Crystal record: LiYPdSi (F-43m)

LiYPdSi was built from LiYPdSn (F-43m) by replacing Sn by Si.

How was it computed?
VASP relaxed the cell in r2SCAN, with PBE PAW potentials (Li_sv, Si, Y_sv, Pd), a 520 eV cutoff, Gaussian smearing of 0.02 eV. That geometry also served for G0W0@r2SCAN (VASP).

Computing times, on virtual CPUs of a shared Intel Xeon server
Method | k-points | One run
r2SCAN (VASP) | 7×7×7 | not given
MS2 (GPAW) | 7×7×7 | 68 s on 2 CPUs
HSE06 (VASP) | 4×4×4 | not given
PBE0 (PySCF) | 4×4×4 | not given
G0W0@r2SCAN (VASP) | 5×5×5 | not given
QSGW (VASP) | 3×3×3 | not given
PBEsol+DMFT (w2dynamics) | 16×16×16 | not given
One run is the wall time to compute the 4-atom cell from scratch, at fixed geometry with those k-points, plus any analysis of its bands, orbitals and charges, which differs between methods. DMFT's k-points and times are for primitive cells, which can have fewer atoms, and one run covers its bands and all the iterations of its loop.

The G0W0@r2SCAN k-mesh misses a band edge, which was reached by a step of 0.40 eV along the r2SCAN bands. A mobility here is the drift mobility that phonons alone allow, with no impurities, defects or alloy disorder; a Hall mobility can be 0.6 to 2 times that. It is from the Boltzmann equation at the r2SCAN geometry, with bands fitted to a separate HSE06 run and spin–orbit coupling added. The phonons and couplings are PBEsol's, as the program for them takes no meta-GGA. The phonons are adjusted to match the speeds of sound and zone-centre vibrations of r2SCAN (VASP), and PBEsol's permittivity is lowered by a rule tuned to measured ones. In tests with r2SCAN the mobility was 0.7 to 1.2 times the highest measured one for the purest crystals (Si, Ge, GaAs and InP). Across 33 crystals this ratio was typically 1.3, as it was with PBEsol, and between 0.8 and 5 in four cases out of five. A change of under about 10% can be numerical.

Where are the atoms?
{"space_group": "F-43m (No. 216)", "abc_angstrom": [6.432, 6.432, 6.432], "angles": [90, 90, 90], "sites": [["Li", "4a", 0, 0, 0], ["Y", "4c", 0.25, 0.25, 0.25], ["Pd", "4b", 0, 0, 0.5], ["Si", "4d", 0.25, 0.25, 0.75]]}

What does the calculation predict?
Property | Method and value
Band gap (eV) | r2SCAN gives 0.61, G0W0@r2SCAN gives 0.87
Formation energy (eV/atom) | r2SCAN gives −0.741
Volume per atom (Å³) | r2SCAN gives 16.63
Electron mobility at 300 K (mean over directions), in cm²/(V s) | r2SCAN gives 87.7

In r2SCAN the gap is indirect; the valence edge is mainly Y d and Pd p; the conduction edge is mainly Pd d and Y d. QSGW tends to overestimate gaps. The self-consistent QSGW in the program VASP gives a band gap of 0.77 eV. PBE0 typically makes a semiconductor's gap 0.5 eV too wide. The hybrid PBE0 in the program PySCF disagrees on the band gap, giving 1.46 eV. Dynamical mean-field theory (PBEsol+DMFT in w2dynamics; U = 5.1 eV and J = 0.7 eV on Pd d) describes the paramagnet at 600 K. Such results depend on U and J, and a gap is typically 0.6 eV off. The paramagnet is an insulator, whose states are 9% Pd d just below the gap and 16% just above. It has a gap of about 0.4 eV and no large unscreened d moment.

What is known of its stability?
At 0 K, r2SCAN finds no imaginary vibration at the zone centre, though the machine-learned potential SevenNet-0 finds it unstable, with imaginary vibration in a supercell of 32 atoms (down to 40i cm⁻¹).